Relaxed structures: WTi3Si2Ge2

Biaxial strain was applied to WTi3Si2Ge2 in the (001) plane. Positive strain is tensile. Indices refer to the conventional cell of the ordered crystal (Pm). The atoms and the rest of the lattice relaxed, so that the only stress is the imposed one.

WTi3Si2Ge2 (Pm), relaxed in PBEsol (GPAW):
{"group": "Pm", "cell": {"a": 4.899, "b": 3.01, "c": 8.177, "beta": 90.28}, "sites": [["Ge", "1a", 0.3769, 0, 0.2465], ["Ge", "1b", 0.8806, 0.5, 0.7491], ["Si", "1a", 0.3693, 0, 0.7562], ["Si", "1b", 0.8628, 0.5, 0.2491], ["Ti", "1a", 0.025, 0, 0.0029], ["Ti", "1a", 0.0275, 0, 0.4964], ["Ti", "1b", 0.524, 0.5, 0.5033], ["W", "1b", 0.528, 0.5, 0.9965]]}

WTi3Si2Ge2 (Pm), -1.2% biaxial strain in the (001) plane, relaxed in r2SCAN (VASP):
{"group": "Pm", "cell": {"a": 4.871, "b": 3.019, "c": 8.233, "beta": 90.32}, "sites": [["Ge", "1a", 0.3804, 0, 0.246], ["Ge", "1b", 0.8822, 0.5, 0.7493], ["Si", "1a", 0.37, 0, 0.757], ["Si", "1b", 0.8611, 0.5, 0.2488], ["Ti", "1a", 0.024, 0, 0.0034], ["Ti", "1a", 0.0268, 0, 0.4958], ["Ti", "1b", 0.5232, 0.5, 0.5037], ["W", "1b", 0.5263, 0.5, 0.9959]]}

WTi3Si2Ge2 (Pm), -1.2% biaxial strain in the (001) plane, relaxed in PBEsol (GPAW):
{"group": "Pm", "cell": {"a": 4.842, "b": 2.973, "c": 8.251, "beta": 90.27}, "sites": [["Ge", "1a", 0.3744, 0, 0.247], ["Ge", "1b", 0.8793, 0.5, 0.7492], ["Si", "1a", 0.3697, 0, 0.7556], ["Si", "1b", 0.8643, 0.5, 0.2491], ["Ti", "1a", 0.0257, 0, 0.0023], ["Ti", "1a", 0.0275, 0, 0.4971], ["Ti", "1b", 0.5249, 0.5, 0.5026], ["W", "1b", 0.5283, 0.5, 0.9971]]}

WTi3Si2Ge2 (Pm), -2.4% biaxial strain in the (001) plane, relaxed in r2SCAN (VASP):
{"group": "Pm", "cell": {"a": 4.812, "b": 2.982, "c": 8.307, "beta": 90.29}, "sites": [["Ge", "1a", 0.3767, 0, 0.2465], ["Ge", "1b", 0.8807, 0.5, 0.7494], ["Si", "1a", 0.3709, 0, 0.7564], ["Si", "1b", 0.8633, 0.5, 0.2488], ["Ti", "1a", 0.0247, 0, 0.0025], ["Ti", "1a", 0.0269, 0, 0.4968], ["Ti", "1b", 0.5242, 0.5, 0.5028], ["W", "1b", 0.5267, 0.5, 0.9967]]}

WTi3Si2Ge2 (Pm), -2.4% biaxial strain in the (001) plane, relaxed in PBEsol (GPAW):
{"group": "Pm", "cell": {"a": 4.783, "b": 2.937, "c": 8.321, "beta": 90.25}, "sites": [["Ge", "1a", 0.3722, 0, 0.2476], ["Ge", "1b", 0.8783, 0.5, 0.7493], ["Si", "1a", 0.37, 0, 0.755], ["Si", "1b", 0.8654, 0.5, 0.249], ["Ti", "1a", 0.0263, 0, 0.0018], ["Ti", "1a", 0.0274, 0, 0.4976], ["Ti", "1b", 0.5258, 0.5, 0.5021], ["W", "1b", 0.5286, 0.5, 0.9975]]}

WTi3Si2Ge2 (Pm), -3.6% biaxial strain in the (001) plane, relaxed in r2SCAN (VASP):
{"group": "Pm", "cell": {"a": 4.753, "b": 2.946, "c": 8.376, "beta": 90.28}, "sites": [["Ge", "1a", 0.3742, 0, 0.2471], ["Ge", "1b", 0.8794, 0.5, 0.7495], ["Si", "1a", 0.3712, 0, 0.7557], ["Si", "1b", 0.8649, 0.5, 0.2488], ["Ti", "1a", 0.0253, 0, 0.0019], ["Ti", "1a", 0.0269, 0, 0.4975], ["Ti", "1b", 0.525, 0.5, 0.5022], ["W", "1b", 0.5271, 0.5, 0.9973]]}

WTi3Si2Ge2 (Pm), -3.6% biaxial strain in the (001) plane, relaxed in PBEsol (GPAW):
{"group": "Pm", "cell": {"a": 4.724, "b": 2.901, "c": 8.389, "beta": 90.24}, "sites": [["Ge", "1a", 0.3705, 0, 0.2481], ["Ge", "1b", 0.8777, 0.5, 0.7493], ["Si", "1a", 0.3702, 0, 0.7544], ["Si", "1b", 0.8661, 0.5, 0.2491], ["Ti", "1a", 0.0269, 0, 0.0015], ["Ti", "1a", 0.0273, 0, 0.498], ["Ti", "1b", 0.5263, 0.5, 0.5018], ["W", "1b", 0.5289, 0.5, 0.9979]]}

WTi3Si2Ge2 (Pm), -3.6% biaxial strain in the (001) plane, other dimensions held, relaxed in r2SCAN (VASP):
{"group": "Pm", "cell": {"a": 4.753, "b": 2.946, "c": 8.16, "beta": 90.33}, "sites": [["Ge", "1a", 0.3769, 0, 0.2478], ["Ge", "1b", 0.8821, 0.5, 0.7491], ["Si", "1a", 0.3702, 0, 0.7548], ["Si", "1b", 0.8655, 0.5, 0.2493], ["Ti", "1a", 0.0241, 0, 0.0026], ["Ti", "1a", 0.0255, 0, 0.4968], ["Ti", "1b", 0.5235, 0.5, 0.5029], ["W", "1b", 0.5262, 0.5, 0.9967]]}

WTi3Si2Ge2 (Pm), -3.6% biaxial strain in the (001) plane, other dimensions held, relaxed in PBEsol (GPAW):
{"group": "Pm", "cell": {"a": 4.724, "b": 2.901, "c": 8.178, "beta": 90.27}, "sites": [["Ge", "1a", 0.3725, 0, 0.2487], ["Ge", "1b", 0.8796, 0.5, 0.749], ["Si", "1a", 0.3697, 0, 0.7536], ["Si", "1b", 0.8671, 0.5, 0.2495], ["Ti", "1a", 0.0258, 0, 0.0019], ["Ti", "1a", 0.0262, 0, 0.4976], ["Ti", "1b", 0.5252, 0.5, 0.5022], ["W", "1b", 0.5279, 0.5, 0.9975]]}
